Computed properties of Si8Se3S (Cm)

Si8Se3S was modelled from Si2Se (Cmcm) by replacing 25% of the Se by S in an ordered pattern.

Method
r2SCAN+rVV10: meta-GGA DFT (VASP), gave the structure
HSE06: hybrid DFT (VASP), at the r2SCAN+rVV10 geometry
rev-vdW-DF2: plane-wave DFT (VASP), relaxed for itself

Computing times, on virtual CPUs of a shared AMD EPYC server
Method | k-points | One run
r2SCAN+rVV10 (VASP) | 5×5×3 | not given
rev-vdW-DF2 (VASP) | 5×5×3 | not given
r2SCAN (GPAW) | 5×5×3 | 4 min on 2 CPUs
HSE06 (VASP) | 3×3×2 | not given
One run is the wall time to compute the 12-atom cell from scratch, at fixed geometry with those k-points, plus any analysis of its bands, orbitals and charges, which differs between methods.

The formation energy's elemental references include the S8 molecule.

Structure
data_Si8Se3S
_symmetry_space_group_name_H-M 'Cm'
_symmetry_Int_Tables_number 8
_cell_length_a 7.8
_cell_length_b 7.141
_cell_length_c 9.858
_cell_angle_alpha 90
_cell_angle_beta 101.36
_cell_angle_gamma 90
loop_
_atom_site_label
_atom_site_fract_x
_atom_site_fract_y
_atom_site_fract_z
Si1 0.1417 0 0.0738
Si2 0.6438 0 0.0736
Si3 0.1065 0.2499 0.9234
Si4 0.9268 0 0.2108
Si5 0.4267 0 0.2094
Si6 0.3226 0.2444 0.7871
S1 0.2879 0 0.6512
Se1 0.7838 0 0.6362
Se2 0.4656 0.2493 0.362

Properties
Band gap (eV): r2SCAN+rVV10 gives 0.08, HSE06 gives 0.58, rev-vdW-DF2 gives 0.00
Formation energy (eV/atom): r2SCAN+rVV10 gives −0.225, rev-vdW-DF2 gives −0.183
Volume per atom (Å³): r2SCAN+rVV10 gives 22.43, rev-vdW-DF2 gives 22.47
Bulk modulus (GPa): r2SCAN+rVV10 gives 40, rev-vdW-DF2 gives 39

The r2SCAN+rVV10 gap is so narrow that the bands may be crossed or inverted. BEEF-vdW in the program VASP disagrees on the volume per atom, giving 24.10 Å³.

Stability
At 0 K, rev-vdW-DF2 finds no imaginary vibration at the zone centre.